Relaxed structures: LaYAl2O6

In LaYAl2O6, every Y atom was replaced by Sc or Lu. Each began in the structure of LaYAl2O6, and the atoms and the lattice relaxed within its symmetry.

LaScAl2O6 (I-42m), held on the lattice of LaYAl2O6, relaxed in PBEsol:
{"group": "I-42m", "cell": {"a": 5.258, "c": 7.538}, "sites": [["Al", "4d", 0, 0.5, 0.25], ["La", "2b", 0, 0, 0.5], ["O", "4c", 0, 0.5, 0], ["O", "8i", 0.1855, 0.1855, 0.7751], ["Sc", "2a", 0, 0, 0]]}
